Relaxed structures: In3Al2As5

In In3Al2As5, one In atom in 9 (site 2 of 2) was replaced by Mg, Sn or Pb. All runs used one cell of 30 atoms, in which the atoms and the lattice relaxed.

In3Al2As5 (Cm), relaxed in r2SCAN (VASP):
{"group": "Cm", "cell": {"a": 7.252, "b": 21.008, "c": 4.186, "beta": 125.24}, "sites": [["Al", "4b", 0.2531, 0.2034, 0.7531], ["As", "2a", 0.4847, 0.5, 0.9847], ["As", "4b", 0.0221, 0.2066, 0.022], ["As", "4b", 0.4836, 0.1064, 0.9836], ["In", "2a", 0.2479, 0, 0.7478], ["In", "4b", 0.25, 0.3938, 0.75]]}

In3Al2As5 (Cm), relaxed in PBEsol (VASP):
{"group": "Cm", "cell": {"a": 7.242, "b": 20.954, "c": 4.182, "beta": 125.24}, "sites": [["Al", "4b", 0.2475, 0.2967, 0.2475], ["As", "2a", 0.0148, 0, 0.0148], ["As", "4b", 0.0156, 0.3939, 0.0155], ["As", "4b", 0.4785, 0.2936, 0.9784], ["In", "2a", 0.2521, 0.5, 0.2523], ["In", "4b", 0.25, 0.1061, 0.25]]}

Mg substituting for In (site 2 of 2) in In3Al2As5 (Cm), 1 in 9, relaxed in r2SCAN (VASP):
30
Lattice="-4.18 0 -5.9239 -8.313 0 5.8907 2.09 10.5215 2.962" pbc="T T T"
As -4.254 0 -5.841
In -4.133 2.207 -4.451
As -6.255 2.233 -2.876
As -2.102 2.224 -2.823
In -10.447 0 -1.464
In -6.225 0 -1.47
Mg -2.071 0 -1.526
Al -6.238 4.277 -1.516
Al -2.077 4.282 -1.531
In -2.043 8.314 -1.489
As -8.328 4.347 -0.151
As -4.16 4.342 -0.136
As -8.338 0 0.085
As -4.115 0 0.051
As -4.165 8.288 0.086
As -0.012 8.298 0.139
In -4.157 2.202 1.447
Al -8.324 6.246 1.439
Al -4.148 6.245 1.446
Al 0.013 6.24 1.431
In -8.355 2.244 1.47
As -10.412 6.197 2.801
As -6.238 6.174 2.811
As -2.07 6.18 2.826
As -6.248 2.229 3.043
Al -6.234 4.275 4.401
In -6.265 8.277 4.432
In -2.067 8.319 4.409
As -8.322 4.325 5.763
As -4.158 8.293 6.005

Mg substituting for In (site 2 of 2) in In3Al2As5 (Cm), 1 in 9, relaxed in PBEsol (VASP):
30
Lattice="-4.1766 0 -5.9177 -8.3001 0 5.8802 2.0883 10.5005 2.9589" pbc="T T T"
As -4.257 0 -5.834
In -4.131 2.201 -4.446
As -6.248 2.221 -2.878
As -2.1 2.222 -2.828
In -10.436 0 -1.46
In -6.216 0 -1.466
Mg -2.066 0 -1.539
Al -6.227 4.266 -1.514
Al -2.075 4.278 -1.528
In -2.042 8.3 -1.487
As -8.316 4.335 -0.152
As -4.153 4.326 -0.131
As -4.104 0 0.046
As -8.328 0 0.082
As -4.16 8.279 0.081
As -0.012 8.278 0.131
In -4.152 2.194 1.447
Al -8.312 6.237 1.437
Al -4.139 6.234 1.445
Al 0.013 6.223 1.431
In -8.342 2.241 1.463
As -10.399 6.194 2.796
As -6.228 6.166 2.807
As -2.065 6.174 2.828
As -6.24 2.216 3.033
Al -6.224 4.264 4.396
In -6.253 8.26 4.422
In -2.064 8.307 4.406
As -8.311 4.307 5.755
As -4.152 8.284 5.992

Sn substituting for In (site 2 of 2) in In3Al2As5 (Cm), 1 in 9, relaxed in r2SCAN (VASP):
30
Lattice="-4.1787 0 -5.9309 -8.363 0 5.9348 2.0893 10.6112 2.9654" pbc="T T T"
As -4.173 0 -5.813
In -4.208 2.275 -4.464
As -2.098 2.334 -2.888
As -6.27 2.26 -2.845
In -10.447 0 -1.479
In -6.273 0 -1.468
Sn -2.086 0 -1.517
Al -6.268 4.32 -1.498
Al -2.092 4.354 -1.497
In -2.118 8.336 -1.499
As -8.356 4.392 -0.123
As -4.178 4.392 -0.123
As -8.366 0 0.112
As -4.172 0 0.117
As -0.008 8.278 0.078
As -4.18 8.351 0.12
In -8.352 2.265 1.475
In -4.174 2.273 1.489
Al -8.356 6.295 1.465
Al -4.179 6.292 1.468
Al -0.003 6.257 1.468
As -10.453 6.227 2.83
As -6.267 6.22 2.842
As -2.089 6.219 2.842
As -6.27 2.259 3.075
Al -6.267 4.316 4.43
In -6.263 8.347 4.441
In -2.085 8.338 4.454
As -8.364 4.385 5.796
As -4.18 8.352 6.041

Sn substituting for In (site 2 of 2) in In3Al2As5 (Cm), 1 in 9, relaxed in PBEsol (VASP):
30
Lattice="-4.1705 0 -5.928 -8.3584 0 5.9403 2.0853 10.5722 2.964" pbc="T T T"
As -4.158 0 -5.817
In -4.204 2.269 -4.464
As -2.093 2.299 -2.89
As -6.261 2.247 -2.849
In -6.269 0 -1.471
Sn -2.088 0 -1.5
Al -6.262 4.302 -1.491
Al -2.09 4.325 -1.488
In -2.118 8.304 -1.5
As -8.345 4.368 -0.113
As -4.175 4.37 -0.118
As -8.356 0 0.108
As -4.178 0 0.12
As -4.176 8.325 0.115
As -0.008 8.274 0.074
In -8.344 2.249 1.48
In -4.173 2.265 1.492
Al -0.005 6.247 1.476
Al -8.346 6.271 1.474
Al -4.176 6.27 1.473
As -10.44 6.197 2.841
As -2.089 6.202 2.846
As -6.26 6.204 2.851
As -6.264 2.248 3.074
In -6.265 0 4.449
Al -6.261 4.301 4.438
In -6.258 8.324 4.444
In -2.088 8.308 4.456
As -8.355 4.375 5.805
As -4.179 8.325 6.038

Pb substituting for In (site 2 of 2) in In3Al2As5 (Cm), 1 in 9, relaxed in r2SCAN (VASP):
30
Lattice="-4.2002 0 -5.9497 -8.3883 0 5.9411 2.1001 10.6035 2.9749" pbc="T T T"
As -4.12 0 -5.77
In -4.221 2.28 -4.468
As -6.299 2.257 -2.861
As -2.1 2.414 -2.948
In -10.478 0 -1.478
In -6.302 0 -1.465
Pb -2.075 0 -1.531
Al -6.29 4.321 -1.513
Al -2.101 4.373 -1.505
In -2.121 8.324 -1.493
As -8.386 4.397 -0.15
As -4.194 4.381 -0.128
As 0 8.19 0.026
As -8.395 0 0.104
As -4.198 8.347 0.114
As -4.248 0 0.155
In -8.376 2.276 1.456
In -4.201 2.268 1.507
Al -0.001 6.231 1.47
Al -8.393 6.289 1.46
Al -4.19 6.283 1.462
As -10.498 6.234 2.82
As -6.286 6.206 2.825
As -2.094 6.223 2.847
As -6.306 2.259 3.083
Al -6.292 4.315 4.435
In -6.276 8.327 4.431
In -2.101 8.336 4.482
As -8.398 4.37 5.795
As -4.206 8.345 6.058

Pb substituting for In (site 2 of 2) in In3Al2As5 (Cm), 1 in 9, relaxed in PBEsol (VASP):
30
Lattice="-4.2061 0 -5.9558 -8.3753 0 5.9298 2.103 10.5572 2.9779" pbc="T T T"
As -4.123 0 -5.782
In -4.221 2.274 -4.473
As -6.3 2.243 -2.881
As -2.105 2.376 -2.948
In -10.469 0 -1.498
In -6.3 0 -1.488
Pb -2.075 0 -1.512
Al -6.289 4.3 -1.52
Al -2.104 4.342 -1.494
In -2.118 8.283 -1.495
As -8.383 4.369 -0.157
As -4.199 4.355 -0.132
As -0.002 8.181 0.03
As -8.388 0 0.083
As -4.257 0 0.14
As -4.197 8.314 0.097
In -8.366 2.259 1.446
In -4.194 2.257 1.5
Al -0.001 6.215 1.484
Al -8.382 6.26 1.452
Al -4.186 6.257 1.458
As -10.487 6.198 2.809
As -6.28 6.188 2.821
As -2.096 6.202 2.846
As -6.299 2.245 3.066
Al -6.279 4.298 4.429
In -6.263 8.299 4.424
In -2.091 8.3 4.478
As -8.384 4.359 5.787
As -4.196 8.312 6.044
